Crystal record: CaIrAlO6 (P-31c)

CaIrAlO6 was modelled from BaIrAlO6 (P312) by rearranging the Al and Ir atoms into a pattern of space group P-31c, then replacing Ba by Ca.

Method
Structure relaxed by r2SCAN in the program VASP. Relaxed separately: the machine-learned potential SevenNet-0 and GAM (VASP).

Computing times, on virtual CPUs of a shared Intel Xeon server
Method | k-points | One run
r2SCAN (VASP) | 5×5×2 | not given
GAM (VASP) | 5×5×2 | not given
MS2 (VASP) | 5×5×2 | not given
HSE06 (Quantum ESPRESSO) | 3×3×1 | 5.7 min on 16 CPUs
SevenNet-0 | n/a | under 1 s on 1 CPU
One run is the wall time to compute the 18-atom cell from scratch, at fixed geometry with those k-points, plus any analysis of its bands, orbitals and charges, which differs between methods.

GAM is a nonseparable gradient functional of the Minnesota family, made for molecules, including those with transition metals.

Structure
The crystal is trigonal (P-31c). Its primitive cell in POSCAR format:
CaIrAlO6
1.0
5.0125 0 0
-2.5062 4.3409 0
0 0 10.0881
O Al Ir Ca
12 2 2 2
Direct
0.0045 0.3681 0.3518
0.9974 0.3645 0.8518
0.6334 0.6365 0.3518
0.6369 0.6329 0.8518
0.365 0.9969 0.3518
0.3686 0.0041 0.8518
0.6334 0.9969 0.1482
0.6369 0.0041 0.6482
0.365 0.3681 0.1482
0.3686 0.3645 0.6482
0.0045 0.6365 0.1482
0.9974 0.6329 0.6482
0.3343 0.6672 0.25
0.6676 0.3338 0.75
0.3343 0.6672 0.75
0.6676 0.3338 0.25
0.001 0.0005 0
0.001 0.0005 0.5

Stability
At 0 K, GAM finds no imaginary vibration at the zone centre.

Properties
Property | Method and value
Formation energy (eV/atom) | r2SCAN gives −1.948, SevenNet-0 gives −1.814, GAM gives −1.398
Volume per atom (Å³) | r2SCAN gives 12.19, SevenNet-0 gives 12.38, GAM gives 12.49
Bulk modulus (GPa) | SevenNet-0 gives 89
Highest TO phonon at Γ (cm⁻¹) | SevenNet-0 gives 666, GAM gives 692

It has no band gap in r2SCAN. The hybrid PBEsol0 in the program VASP has no result, as it ends with partly filled bands, in which exact exchange at long range can trap a run.